Cu2Bi2ZrO4SeS (Cmcm)

Cu2Bi2ZrO4SeS was derived from Cu2Bi2HfO4Se2 (I4/mmm) by replacing 50% of the Se by S in an ordered pattern, then replacing Hf by Zr.

We optimised the atoms and lattice with plane-wave r2SCAN in VASP, keeping the symmetry. We then ran the hybrid HSE06 (VASP) on the result. For comparison we relaxed it with PBEsol (VASP).

Computing times, on virtual CPUs of a shared AMD EPYC server
Method | k-points | One run
r2SCAN (VASP) | 6×6×6 | 11 min on 16 CPUs
PBEsol (VASP) | 6×6×6 | 5 min on 16 CPUs
HSE06 (VASP) | 3×3×3 | 63 min on 16 CPUs
One run is the wall time to compute the 22-atom cell from scratch, at fixed geometry with those k-points, plus any analysis of its bands, orbitals and charges, which differs between methods.

A machine-learned potential finds that this structure, once disturbed, distorts and gains at least 9 meV per atom. Spin-orbit coupling is left out of the properties listed below, though the crystal holds Bi. The formation energy's elemental references include the S8 molecule.

Property | r2SCAN | HSE06 | PBEsol
Band gap (eV) | 0.63 | 1.24 | 0.37
Formation energy (eV/atom) | −1.543 | n/a | −1.466
Volume per atom (Å³) | 15.02 | n/a | 14.69
Harmonic-mean electron mass (m_e) | 0.243 | n/a | 0.225

In r2SCAN the gap is indirect.

At 0 K, the machine-learned potential MACE-MPA-0 finds it unstable, with imaginary vibration at the zone centre (down to 162i cm⁻¹).

data_Cu2Bi2ZrO4SeS
_symmetry_space_group_name_H-M 'Cmcm'
_symmetry_Int_Tables_number 63
_cell_length_a 5.323
_cell_length_b 23.364
_cell_length_c 5.315
_cell_angle_alpha 90
_cell_angle_beta 90
_cell_angle_gamma 90
loop_
_atom_site_label
_atom_site_fract_x
_atom_site_fract_y
_atom_site_fract_z
O1 0.2506 0.3033 0.0006
Cu1 0.2385 0 0
Se1 0 0.5676 0.25
S1 0 0.0654 0.75
Zr1 0 0.2498 0.75
Bi1 0 0.3601 0.25
Bi2 0 0.1404 0.25

Zr has 8 O at 2.25 to 2.26 Å; Bi has 4 O at 2.29 to 2.30 Å.